Relaxed structures: C2H3AgClN

Hydrostatic pressure was applied to C2H3AgClN. The atoms and the lattice relaxed at each pressure.

C2H3AgClN (P21/m), relaxed in HSE06+D3 (VASP):
{"group": "P2_1/m", "cell": {"a": 3.955, "b": 6.544, "c": 8.965, "beta": 98.26}, "sites": [["Ag", "2e", 0.2697, 0.75, 0.0982], ["C", "2e", 0.3984, 0.25, 0.3751], ["C", "2e", 0.408, 0.75, 0.886], ["Cl", "2e", 0.0877, 0.25, 0.7097], ["H", "2e", 0.3796, 0.75, 0.5373], ["H", "4f", 0.2455, 0.1133, 0.3852], ["N", "2e", 0.4931, 0.75, 0.7681]]}

C2H3AgClN (P21/m), at 1.5 GPa, relaxed in HSE06+D3 (VASP):
{"group": "P2_1/m", "cell": {"a": 3.781, "b": 6.181, "c": 8.94, "beta": 97.65}, "sites": [["Ag", "2e", 0.2545, 0.75, 0.101], ["C", "2e", 0.3933, 0.75, 0.8877], ["C", "2e", 0.4083, 0.25, 0.3753], ["Cl", "2e", 0.1076, 0.25, 0.701], ["H", "2e", 0.3589, 0.75, 0.5386], ["H", "4f", 0.249, 0.1053, 0.3863], ["N", "2e", 0.4811, 0.75, 0.7689]]}

C2H3AgClN (P21/m), at 1.5 GPa, relaxed in rev-vdW-DF2 (VASP):
{"group": "P2_1/m", "cell": {"a": 3.694, "b": 5.983, "c": 8.984, "beta": 97.28}, "sites": [["Ag", "2e", 0.1952, 0.75, 0.0937], ["C", "2e", 0.3703, 0.75, 0.8897], ["C", "2e", 0.4161, 0.25, 0.3723], ["Cl", "2e", 0.1272, 0.25, 0.6958], ["H", "2e", 0.3464, 0.75, 0.5402], ["H", "4f", 0.2511, 0.0987, 0.3827], ["N", "2e", 0.4643, 0.75, 0.7708]]}

C2H3AgClN (P21/m), at 1.5 GPa, relaxed in r2SCAN+D3(BJ) (VASP):
{"group": "P2_1/m", "cell": {"a": 3.636, "b": 5.95, "c": 8.996, "beta": 96.79}, "sites": [["Ag", "2e", 0.2169, 0.75, 0.0985], ["C", "2e", 0.375, 0.75, 0.8909], ["C", "2e", 0.4195, 0.25, 0.3726], ["Cl", "2e", 0.1326, 0.25, 0.6949], ["H", "2e", 0.3379, 0.75, 0.5435], ["H", "4f", 0.2547, 0.0992, 0.3847], ["N", "2e", 0.4667, 0.75, 0.7717]]}

C2H3AgClN (P21/m), at 3 GPa, relaxed in HSE06+D3 (VASP):
{"group": "P2_1/m", "cell": {"a": 3.665, "b": 5.963, "c": 8.922, "beta": 97.32}, "sites": [["Ag", "2e", 0.2418, 0.75, 0.1014], ["C", "2e", 0.3851, 0.75, 0.8884], ["C", "2e", 0.4153, 0.25, 0.376], ["Cl", "2e", 0.1184, 0.25, 0.6957], ["H", "2e", 0.3434, 0.75, 0.5392], ["H", "4f", 0.2518, 0.1001, 0.3879], ["N", "2e", 0.4743, 0.75, 0.7689]]}

C2H3AgClN (P21/m), at 3 GPa, relaxed in rev-vdW-DF2 (VASP):
{"group": "P2_1/m", "cell": {"a": 3.598, "b": 5.825, "c": 8.937, "beta": 97.32}, "sites": [["Ag", "2e", 0.1862, 0.75, 0.0936], ["C", "2e", 0.3663, 0.75, 0.8891], ["C", "2e", 0.4165, 0.25, 0.3742], ["Cl", "2e", 0.1358, 0.25, 0.6926], ["H", "2e", 0.3392, 0.75, 0.5382], ["H", "4f", 0.2474, 0.0946, 0.3846], ["N", "2e", 0.4626, 0.75, 0.7695]]}

C2H3AgClN (P21/m), at 3 GPa, relaxed in r2SCAN+D3(BJ) (VASP):
{"group": "P2_1/m", "cell": {"a": 3.553, "b": 5.805, "c": 8.952, "beta": 96.85}, "sites": [["Ag", "2e", 0.2069, 0.75, 0.0976], ["C", "2e", 0.3705, 0.75, 0.8899], ["C", "2e", 0.4198, 0.25, 0.3745], ["Cl", "2e", 0.1394, 0.25, 0.6921], ["H", "2e", 0.3317, 0.75, 0.5413], ["H", "4f", 0.2514, 0.0954, 0.3866], ["N", "2e", 0.4646, 0.75, 0.7702]]}

C2H3AgClN (P21/m), at 4.5 GPa, relaxed in HSE06+D3 (VASP):
{"group": "P2_1/m", "cell": {"a": 3.579, "b": 5.815, "c": 8.896, "beta": 97.15}, "sites": [["Ag", "2e", 0.2297, 0.75, 0.1007], ["C", "2e", 0.3793, 0.75, 0.888], ["C", "2e", 0.4174, 0.25, 0.3772], ["Cl", "2e", 0.1272, 0.25, 0.6927], ["H", "2e", 0.335, 0.75, 0.5384], ["H", "4f", 0.2504, 0.0962, 0.3894], ["N", "2e", 0.471, 0.75, 0.7682]]}

C2H3AgClN (P21/m), at 4.5 GPa, relaxed in rev-vdW-DF2 (VASP):
{"group": "P2_1/m", "cell": {"a": 3.519, "b": 5.709, "c": 8.908, "beta": 97.31}, "sites": [["Ag", "2e", 0.1799, 0.75, 0.0935], ["C", "2e", 0.3641, 0.75, 0.8887], ["C", "2e", 0.417, 0.25, 0.3757], ["Cl", "2e", 0.1427, 0.25, 0.6906], ["H", "2e", 0.3324, 0.75, 0.537], ["H", "4f", 0.2445, 0.0915, 0.3864], ["N", "2e", 0.4612, 0.75, 0.7685]]}

C2H3AgClN (P21/m), at 4.5 GPa, relaxed in r2SCAN+D3(BJ) (VASP):
{"group": "P2_1/m", "cell": {"a": 3.488, "b": 5.694, "c": 8.916, "beta": 96.91}, "sites": [["Ag", "2e", 0.1992, 0.75, 0.0967], ["C", "2e", 0.3681, 0.75, 0.8891], ["C", "2e", 0.4195, 0.25, 0.3761], ["Cl", "2e", 0.1444, 0.25, 0.6903], ["H", "2e", 0.3272, 0.75, 0.5396], ["H", "4f", 0.2483, 0.0925, 0.3881], ["N", "2e", 0.4639, 0.75, 0.7691]]}
